Relaxed structures: La2Li3Ag

In La2Li3Ag, every La atom was replaced by Ce or Nd. Each began in the structure of La2Li3Ag, and the atoms and the lattice relaxed within its symmetry.

La2Li3Ag (R-3m), relaxed in PBEsol (VASP):
{"group": "R-3m", "cell": {"a": 5.577, "c": 15.343}, "sites": [["Ag", "3a", 0, 0, 0], ["La", "6c", 0, 0, 0.3706], ["Li", "9d", 0, 0.5, 0.5]]}
